Relaxed structures: InGaN2

In InGaN2, a fraction x of the In atoms was replaced by Al. Every composition used one cell of 12 atoms with 3 of these sites, and the atoms and the lattice relaxed.

InGaN2 (C2/m), relaxed in PBE:
{"group": "C2/m", "cell": {"a": 5.492, "b": 3.179, "c": 5.519, "beta": 109.29}, "sites": [["Ga", "2d", 0, 0.5, 0.5], ["In", "2a", 0, 0, 0], ["N", "4i", 0.2438, 0, 0.7263]]}

InGaN2 (started in C2/m), relaxed in r2SCAN+D3(BJ):
{"group": "R-3m", "cell": {"a": 3.127, "c": 15.398}, "sites": [["Ga", "3b", 0, 0, 0.5], ["In", "3a", 0, 0, 0], ["N", "6c", 0, 0, 0.2422]]}

AlIn2Ga3N6 (C2/m), unstable to distortion according to a learned potential, relaxed in r2SCAN+D3(BJ):
{"group": "C2/m", "cell": {"a": 5.319, "b": 9.243, "c": 5.289, "beta": 109.38}, "sites": [["Al", "2a", 0, 0, 0], ["Ga", "2d", 0, 0.5, 0.5], ["Ga", "4h", 0, 0.1608, 0.5], ["In", "4g", 0, 0.3325, 0], ["N", "4i", 0.2261, 0, 0.7507], ["N", "8j", 0.2443, 0.1565, 0.2655]]}

Al2InGa3N6 (C2/m), relaxed in r2SCAN+D3(BJ):
{"group": "C2/m", "cell": {"a": 5.187, "b": 9.018, "c": 5.167, "beta": 109.41}, "sites": [["Al", "4g", 0, 0.1683, 0], ["Ga", "2c", 0, 0, 0.5], ["Ga", "4h", 0, 0.3304, 0.5], ["In", "2b", 0, 0.5, 0], ["N", "4i", 0.2313, 0, 0.2569], ["N", "8j", 0.2407, 0.1771, 0.7545]]}

AlGaN2 (R-3m), relaxed in r2SCAN+D3(BJ):
{"group": "R-3m", "cell": {"a": 2.91, "c": 14.262}, "sites": [["Al", "3a", 0, 0, 0], ["Ga", "3b", 0, 0, 0.5], ["N", "6c", 0, 0, 0.2534]]}
